Tetragonal Mn3Fe3Ga2C2 from first principles

Mn3Fe3Ga2C2 was derived from Cr3Fe3Ga2C2 (P-4m2; itself made from Mn3GaN by substitution) by replacing Cr by Mn.

We optimised the atoms and lattice with plane-wave PBE in Quantum ESPRESSO, keeping the symmetry. For comparison we relaxed it with the machine-learned potential MACE-MPA-0.

Computing times, on virtual CPUs of a shared server
Method | k-points | One run
PBE (Quantum ESPRESSO) | 9×9×4 | 3.6 min on 16 CPUs
MACE-MPA-0 | n/a | under 1 s on 1 CPU
One run is the wall time to compute the 10-atom cell from scratch, at fixed geometry with those k-points, plus any analysis of its bands, orbitals and charges, which differs between methods.

The formation energy's elemental references include diamond-cubic C and antiferromagnetic fcc Mn. The spins were started parallel, and another order may lie lower.

The crystal is tetragonal (P-4m2). Its primitive cell in JSON:
{"lattice_angstrom": [[3.786, 0.0, 0.0], [0.0, 3.786, 0.0], [0.0, 0.0, 7.62]], "species": ["C", "C", "Mn", "Mn", "Mn", "Fe", "Fe", "Fe", "Ga", "Ga"], "fractional": [[0.5, 0.5, 0.2522], [0.5, 0.5, 0.7478], [0.5, 0.0, 0.2546], [0.5, 0.5, 0.0], [0.0, 0.5, 0.7454], [0.0, 0.5, 0.2535], [0.5, 0.0, 0.7465], [0.5, 0.5, 0.5], [0.0, 0.0, 0.0], [0.0, 0.0, 0.5]]}

Property | PBE | MACE-MPA-0
Formation energy (eV/atom) | −0.120 | −0.101
Spin moment per atom (μB) | 0.86 | n/a
Volume per atom (Å³) | 10.92 | 11.19
Bulk modulus (GPa) | n/a | 152

It has no band gap in PBE, and the states at the Fermi level are mainly Fe d and Mn d. In GPAW, PBE gives a spin moment per atom of 0.74 μB.

At 0 K, MACE-MPA-0 finds no imaginary vibration in a supercell of 40 atoms.